Relaxed structures: MoO3

One point defect at a time was put into MoO3: O vacancy (site 2 of 6); O vacancy (site 6 of 6); Mo vacancy (site 1 of 2). The perfect cell has 32 atoms. Its lattice was held, and the atoms relaxed.

A neutral O vacancy (site 2 of 6) in MoO3 (P21/c), 32-atom cell, relaxed in PBEsol:
31
Lattice="7.2564 0 -0.058 0 7.6489 0 0.0898 0 7.8587" pbc="T T T"
O 5.308 0.04 -0.008
O 5.121 4.192 -0.038
Mo 1.848 7.355 1.635
O 7.235 3.614 1.723
Mo 5.456 4.088 1.749
O 0.022 0.153 1.799
O 1.671 5.612 1.848
O 2.029 1.816 1.899
O 5.28 2.049 1.955
O 3.688 7.446 2.06
Mo 5.48 0.289 2.216
Mo 1.841 3.539 2.159
O 3.672 3.989 2.217
O 5.695 5.755 2.221
O 1.727 7.514 3.832
O 5.648 0.283 3.947
O 1.643 3.664 3.909
O 3.76 3.534 5.591
Mo 1.893 7.359 5.556
O 3.696 0.225 5.712
O 2.12 5.62 5.746
O 5.268 5.814 5.665
O 1.653 1.811 5.847
O 7.318 7.409 5.943
Mo 1.876 3.538 6.018
O 7.282 4.047 5.957
Mo 5.446 4.118 6.038
Mo 5.528 0.279 6.124
O 5.744 2.039 6.052
O 2.08 3.688 7.763
O 2.061 7.49 7.766

A neutral Mo vacancy (site 1 of 2) in MoO3 (P21/c), 32-atom cell, relaxed in PBEsol:
31
Lattice="7.2564 0 -0.058 0 7.6489 0 0.0898 0 7.8587" pbc="T T T"
O 5.478 7.56 0.088
Mo 5.449 4.244 1.565
Mo 1.888 7.39 1.646
O 0.024 3.689 1.707
O 5.335 2.087 1.819
O 2.051 1.85 1.947
O 1.708 5.664 1.853
O 0.094 0.224 1.953
O 3.712 7.512 2.006
Mo 5.518 0.388 2.233
Mo 1.838 3.568 2.17
O 3.699 4.017 2.184
O 5.713 5.851 2.246
O 1.632 3.693 3.896
O 1.877 7.481 3.874
O 5.566 0.434 3.965
O 5.626 4.722 4.537
O 3.853 3.609 5.052
O 4.585 4.668 5.221
Mo 1.891 7.346 5.593
O 2.049 1.751 5.832
O 1.93 5.577 5.807
O 3.841 7.384 5.796
O 7.313 7.551 5.84
Mo 1.761 3.514 6.135
O 0.087 3.631 6.203
Mo 5.501 0.366 6.259
O 5.32 2.029 6.349
O 2.252 3.684 7.814
O 5.282 4.55 7.799
O 2.009 7.535 7.777
